Monoclinic MgCuGe2O4 from first principles

MgCuGe2O4 was derived from MgCdSn2O4 (Pm; itself made from SnO by substitution) by replacing Sn by Pb, then replacing Pb by Ge, then replacing Cd by Cu.

How was it computed?
VASP relaxed the cell in PBE, with PBE PAW potentials (O, Mg, Cu, Ge_d), a 520 eV cutoff, Gaussian smearing of 0.1 eV.

Computing times, on virtual CPUs of a shared server
Method | k-points | One run
PBE (VASP) | 7×11×5 | 4.3 min on 6 CPUs
One run is the wall time to compute the 8-atom cell from scratch, at fixed geometry with those k-points, plus any analysis of its bands, orbitals and charges, which differs between methods.

The density of states is a broadened average over interpolated bands, and can be 20% or more from the value at the Fermi level itself. PBE often misses the gap of magnetic compounds like this one. The spins were started parallel, and another order may lie lower.

Where are the atoms?
The crystal is monoclinic (Pm). Its primitive cell in JSON:
{"lattice_angstrom": [[1.2565, 0.0, 5.463], [0.0, 3.2023, 0.0], [-6.5097, 0.0, 4.8579]], "species": ["O", "O", "O", "O", "Mg", "Cu", "Ge", "Ge"], "fractional": [[0.7504, 0.5, 0.8037], [0.9151, 0.0, 0.097], [0.3454, 0.5, 0.221], [0.0406, 0.0, 0.4936], [0.158, 0.0, 0.2068], [0.8121, 0.5, 0.0278], [0.6846, 0.0, 0.6869], [0.2937, 0.5, 0.4632]]}

What does the calculation predict?
Property | PBE
Formation energy (eV/atom) | −1.257
Spin moment per atom (μB) | 0.06
Volume per atom (Å³) | 16.68
Density of states at E_F (states/eV per atom) | 0.34

It has no band gap in PBE, and the states at the Fermi level are mainly Cu d and O p. In Quantum ESPRESSO, PBE gives a spin moment per atom of 0.00 μB and a density of states at E_F of 0.43 states/eV per atom. Local-orbital PBE in the program SIESTA has no result, as its relaxation didn't settle in 14 steps. Local-orbital PBE in the program CP2K has no result, as its relaxation didn't settle in 14 steps.